Relaxed structures: HfZr2NbO8

A uniaxial stress strained HfZr2NbO8 along [100]. Positive strain is tensile. The atoms and the rest of the lattice relaxed, so that the only stress is the imposed one.

HfZr2NbO8 (P-4m2), +1% uniaxial strain along [100], relaxed in PBEsol (VASP):
{"group": "Pmm2", "cell": {"a": 3.545, "b": 3.6, "c": 10.205}, "sites": [["Hf", "1a", 0, 0, 0.5005], ["Nb", "1a", 0, 0, 0.0005], ["O", "1b", 0, 0.5, 0.0971], ["O", "1b", 0, 0.5, 0.3517], ["O", "1b", 0, 0.5, 0.6009], ["O", "1b", 0, 0.5, 0.8562], ["O", "1c", 0.5, 0, 0.1445], ["O", "1c", 0.5, 0, 0.3982], ["O", "1c", 0.5, 0, 0.6492], ["O", "1c", 0.5, 0, 0.9023], ["Zr", "1d", 0.5, 0.5, 0.2474], ["Zr", "1d", 0.5, 0.5, 0.7515]]}

HfZr2NbO8 (P-4m2), +2% uniaxial strain along [100], relaxed in PBEsol (VASP):
{"group": "Pmm2", "cell": {"a": 3.526, "b": 3.635, "c": 10.197}, "sites": [["Hf", "1a", 0, 0, 0.5009], ["Nb", "1a", 0, 0, 0.001], ["O", "1b", 0, 0.5, 0.0967], ["O", "1b", 0, 0.5, 0.3519], ["O", "1b", 0, 0.5, 0.6003], ["O", "1b", 0, 0.5, 0.8564], ["O", "1c", 0.5, 0, 0.145], ["O", "1c", 0.5, 0, 0.398], ["O", "1c", 0.5, 0, 0.6497], ["O", "1c", 0.5, 0, 0.9022], ["Zr", "1d", 0.5, 0.5, 0.2468], ["Zr", "1d", 0.5, 0.5, 0.751]]}

HfZr2NbO8 (P-4m2), +3% uniaxial strain along [100], relaxed in PBEsol (VASP):
{"group": "Pmm2", "cell": {"a": 3.507, "b": 3.671, "c": 10.191}, "sites": [["Hf", "1a", 0, 0, 0.5014], ["Nb", "1a", 0, 0, 0.0015], ["O", "1b", 0, 0.5, 0.0963], ["O", "1b", 0, 0.5, 0.3521], ["O", "1b", 0, 0.5, 0.5997], ["O", "1b", 0, 0.5, 0.8565], ["O", "1c", 0.5, 0, 0.1456], ["O", "1c", 0.5, 0, 0.3978], ["O", "1c", 0.5, 0, 0.6503], ["O", "1c", 0.5, 0, 0.9022], ["Zr", "1d", 0.5, 0.5, 0.2462], ["Zr", "1d", 0.5, 0.5, 0.7504]]}

HfZr2NbO8 (P-4m2), +3% uniaxial strain along [100], other dimensions held, relaxed in PBEsol (VASP):
{"group": "Pmm2", "cell": {"a": 3.564, "b": 3.671, "c": 10.214}, "sites": [["Hf", "1a", 0, 0, 0.501], ["Nb", "1a", 0, 0, 0.0011], ["O", "1b", 0, 0.5, 0.0951], ["O", "1b", 0, 0.5, 0.3499], ["O", "1b", 0, 0.5, 0.5987], ["O", "1b", 0, 0.5, 0.8544], ["O", "1c", 0.5, 0, 0.1466], ["O", "1c", 0.5, 0, 0.3999], ["O", "1c", 0.5, 0, 0.6514], ["O", "1c", 0.5, 0, 0.9042], ["Zr", "1d", 0.5, 0.5, 0.2467], ["Zr", "1d", 0.5, 0.5, 0.7509]]}
